Relaxed structures: Mg2AlO4

In Mg2AlO4, every Al atom was replaced by Sc, Ga or In. Each began in the structure of Mg2AlO4, and the atoms and the lattice relaxed within its symmetry.

Mg2AlO4 (I4/mmm), unstable to distortion according to a learned potential, relaxed in optPBE-vdW (VASP):
{"group": "I4/mmm", "cell": {"a": 3.674, "c": 10.537}, "sites": [["Al", "2a", 0, 0, 0], ["Mg", "4e", 0, 0, 0.3616], ["O", "4c", 0, 0.5, 0], ["O", "4e", 0, 0, 0.1786]]}

Mg2ScO4 (I4/mmm), unstable to distortion according to a learned potential, relaxed in PBEsol (VASP):
{"group": "I4/mmm", "cell": {"a": 3.982, "c": 10.769}, "sites": [["Mg", "4e", 0, 0, 0.3662], ["O", "4c", 0, 0.5, 0], ["O", "4e", 0, 0, 0.1912], ["Sc", "2a", 0, 0, 0]]}

Mg2ScO4 (I4/mmm), unstable to distortion according to a learned potential, relaxed in optPBE-vdW (VASP):
{"group": "I4/mmm", "cell": {"a": 4.028, "c": 10.847}, "sites": [["Mg", "4e", 0, 0, 0.3665], ["O", "4c", 0, 0.5, 0], ["O", "4e", 0, 0, 0.1921], ["Sc", "2a", 0, 0, 0]]}

Mg2GaO4 (I4/mmm), unstable to distortion according to a learned potential, relaxed in PBEsol (VASP):
{"group": "I4/mmm", "cell": {"a": 3.78, "c": 10.562}, "sites": [["Ga", "2a", 0, 0, 0], ["Mg", "4e", 0, 0, 0.3643], ["O", "4c", 0, 0.5, 0], ["O", "4e", 0, 0, 0.184]]}

Mg2GaO4 (I4/mmm), unstable to distortion according to a learned potential, relaxed in optPBE-vdW (VASP):
{"group": "I4/mmm", "cell": {"a": 3.826, "c": 10.638}, "sites": [["Ga", "2a", 0, 0, 0], ["Mg", "4e", 0, 0, 0.3647], ["O", "4c", 0, 0.5, 0], ["O", "4e", 0, 0, 0.1851]]}

Mg2InO4 (I4/mmm), unstable to distortion according to a learned potential, relaxed in PBEsol (VASP):
{"group": "I4/mmm", "cell": {"a": 4.083, "c": 10.905}, "sites": [["In", "2a", 0, 0, 0], ["Mg", "4e", 0, 0, 0.3662], ["O", "4c", 0, 0.5, 0], ["O", "4e", 0, 0, 0.1948]]}

Mg2InO4 (I4/mmm), unstable to distortion according to a learned potential, relaxed in optPBE-vdW (VASP):
{"group": "I4/mmm", "cell": {"a": 4.137, "c": 10.981}, "sites": [["In", "2a", 0, 0, 0], ["Mg", "4e", 0, 0, 0.3673], ["O", "4c", 0, 0.5, 0], ["O", "4e", 0, 0, 0.1964]]}

Mg2GaO4 (I4/mmm), held on the lattice of Mg2AlO4, relaxed in r2SCAN (VASP):
{"group": "I4/mmm", "cell": {"a": 3.63, "c": 10.431}, "sites": [["Ga", "2a", 0, 0, 0], ["Mg", "4e", 0, 0, 0.3646], ["O", "4c", 0, 0.5, 0], ["O", "4e", 0, 0, 0.1853]]}

Mg2GaO4 (I4/mmm), held on the lattice of Mg2AlO4, relaxed in PBEsol (VASP):
{"group": "I4/mmm", "cell": {"a": 3.638, "c": 10.475}, "sites": [["Ga", "2a", 0, 0, 0], ["Mg", "4e", 0, 0, 0.3641], ["O", "4c", 0, 0.5, 0], ["O", "4e", 0, 0, 0.1848]]}

Mg2GaO4 (I4/mmm), held on the lattice of Mg2AlO4, relaxed in optPBE-vdW (VASP):
{"group": "I4/mmm", "cell": {"a": 3.674, "c": 10.538}, "sites": [["Ga", "2a", 0, 0, 0], ["Mg", "4e", 0, 0, 0.3649], ["O", "4c", 0, 0.5, 0], ["O", "4e", 0, 0, 0.186]]}
